Relaxed structures: SnSi4C5

The amount of B in SnSi4C5 was varied, by putting it in place of one C atom (site 1 of 5) in cells of 30 and 10 atoms. In each cell the atoms and the lattice relaxed.

B substituting for C (site 1 of 5) in SnSi4C5 (R3m), 6.67% B, spin-polarized, relaxed in PBEsol (VASP):
30
Lattice="0.0004 -5.489 0.0007 4.7538 2.7441 0.0007 -1.582 0.9134 13.205" pbc="T T T"
Si 0 -3.65 0.597
Si 1.592 -0.919 0.596
Si 3.161 1.825 0.597
C 0 -3.643 2.493
C 1.598 -0.923 2.493
C 3.155 1.822 2.493
Si 1.584 -2.744 3.126
Si 0 0 3.067
Si 3.169 0 3.126
C 1.583 -2.745 5.002
B -0.002 0.001 4.989
C 3.169 0.001 5.002
Sn 0 -1.83 6.002
Sn 3.167 -1.829 6
Sn 1.585 0.915 6.002
C 0.004 -1.844 8.194
C 3.164 -1.827 8.189
C 1.599 0.918 8.194
Si 0.003 -3.664 8.786
Si 1.589 -0.917 8.786
Si 3.175 1.829 8.786
C 0.002 -3.664 10.684
C 1.587 -0.916 10.684
C 3.175 1.83 10.684
Si 0.003 -1.832 11.291
Si 3.173 -1.832 11.299
Si 1.588 0.913 11.291
C 0.003 -1.832 13.177
C 3.172 -1.831 13.193
C 1.588 0.914 13.177

B substituting for C (site 1 of 5) in SnSi4C5 (R3m), 20% B, relaxed in PBEsol (VASP):
10
Lattice="1.5765 2.7306 0 1.5765 -2.7306 0 0 1.8204 -13.521" pbc="T T T"
Si 1.576 0.91 -12.957
C 1.576 0.91 -11.062
Si 1.576 -0.91 -10.438
B 1.576 -0.91 -8.449
Sn 1.576 2.731 -7.241
C 1.576 2.731 -5.053
Si 1.576 0.91 -4.457
C 1.576 0.91 -2.562
Si 1.576 2.731 -1.946
C 1.576 2.731 -0.06
